Computed properties of Sb5GaP5As (Pmm2)

Sb5GaP5As was built from In5GaP5As (Pmm2; itself made from InP by substitution) by replacing In by Sb.

We optimised the atoms and lattice with plane-wave r2SCAN in our DFT code, keeping the symmetry. For comparison we relaxed it with PBEsol (our DFT code).

Computing times, on virtual CPUs of a shared AMD EPYC server
Method | k-points | One run
r2SCAN (our DFT code) | 7×7×2 | 3.5 min on 1 CPU
r2SCAN (VASP) | 7×7×2 | not given
PBEsol (our DFT code) | 7×7×2 | 2.5 min on 1 CPU
SCAN+rVV10 (VASP) | 7×7×2 | not given
r2SCAN+D3(BJ)+SOC (our DFT code) | 7×7×2 | 5.7 min on 2 CPUs
HSE06 (our DFT code) | 4×4×1 | 3.9 min on 1 CPU
One run is the wall time to compute the 12-atom cell from scratch, at fixed geometry with those k-points, plus any analysis of its bands, orbitals and charges, which differs between methods.

The cell's proportions changed by 34% as it relaxed. A machine-learned potential finds that this structure, once disturbed, distorts and gains at least 218 meV per atom. The formation energy's elemental references include orthorhombic P. The density of states is a broadened average over interpolated bands, and can be 20% or more from the value at the Fermi level itself.

The crystal is orthorhombic (Pmm2). Its primitive cell in extended XYZ format, in Å:
12
Lattice="3.8367 0 0 0 3.8568 0 0 0 21.7446" pbc="T T T"
P 1.918 0 5.303
P 0 1.928 9.112
P 0 1.928 16.79
P 1.918 0 19.521
P 0 1.928 1.71
Ga 1.918 1.928 18.158
As 1.918 0 12.828
Sb 0 0 21.309
Sb 1.918 1.928 3.462
Sb 0 0 7.206
Sb 1.918 1.928 10.922
Sb 0 0 15.017

In r2SCAN it is unstable against its elements.

Method | Formation energy (eV/atom) | Volume per atom (Å³) | Density of states within 0.4 eV of E_F (states/eV per atom)
r2SCAN | 0.285 | 26.81 | 0.34
PBEsol | 0.274 | 26.01 | 0.38

It has no band gap in r2SCAN, and the states at the Fermi level are mainly P p and Sb p. The machine-learned potential SevenNet-l3i5 has no result, as it relaxes the crystal to another structure.